TiSiCSn (P3m1)

TiSiCSn was built from GeSiCSn (P3m1; itself made from SiC by substitution) by replacing Ge by Ti.

Method
Structure relaxed by PBE in a DFT program. Relaxed separately: the machine-learned potential SevenNet-l3i5 and r2SCAN.

Computing times, on virtual CPUs of a shared Intel Xeon (Granite Rapids) server
Method | k-points | One run
PBE | 12×12×3 | 2.5 min on 2 CPUs
r2SCAN | 12×12×3 | 3.6 min on 2 CPUs
HSE06 | 7×7×2 | 14 min on 2 CPUs
SevenNet-l3i5 | n/a | 1.2 s on 1 CPU
One run is the wall time to compute the 8-atom cell from scratch, at fixed geometry with those k-points, plus any analysis of its bands, orbitals and charges, which differs between methods.

The cell's proportions changed by 35% as it relaxed. A machine-learned potential finds that this structure, once disturbed, distorts and gains at least 324 meV per atom. The density of states is a broadened average over interpolated bands, and can be 20% or more from the value at the Fermi level itself. The formation energy's elemental references include diamond-cubic C. Bulk TiSiCSn was computed with parallel spins. At its relaxed geometry under PBE, the lower of two antiparallel starts ends within 15 meV per magnetic atom, so the true order is left open.

Structure
The crystal is trigonal (P3m1). Its primitive cell in extended XYZ format, in Å:
8
Lattice="3.3656 0 0 -1.6828 2.9147 0 0 0 14.9091" pbc="T T T"
C 0 0 11.807
C 0 1.943 14.852
Si 1.683 0.972 6.106
Si 0 1.943 1.76
Ti 1.683 0.972 3.585
Ti 0 1.943 7.959
Sn 0 0 13.945
Sn 0 1.943 10.833

Stability
At 0 K, SevenNet-l3i5 finds it unstable, with imaginary vibration at the zone centre (down to 58i cm⁻¹). In PBE it is unstable against its elements.

Properties
Formation energy (eV/atom): PBE gives 0.646, SevenNet-l3i5 gives 0.575
Spin moment per atom (μB): PBE gives 0.30, r2SCAN gives 0.37
Volume per atom (Å³): PBE gives 18.28, SevenNet-l3i5 gives 18.72
Density of states within 0.4 eV of E_F (states/eV per atom): PBE gives 0.80, r2SCAN gives 0.62

It has no band gap in PBE, and the states at the Fermi level are mainly Ti d.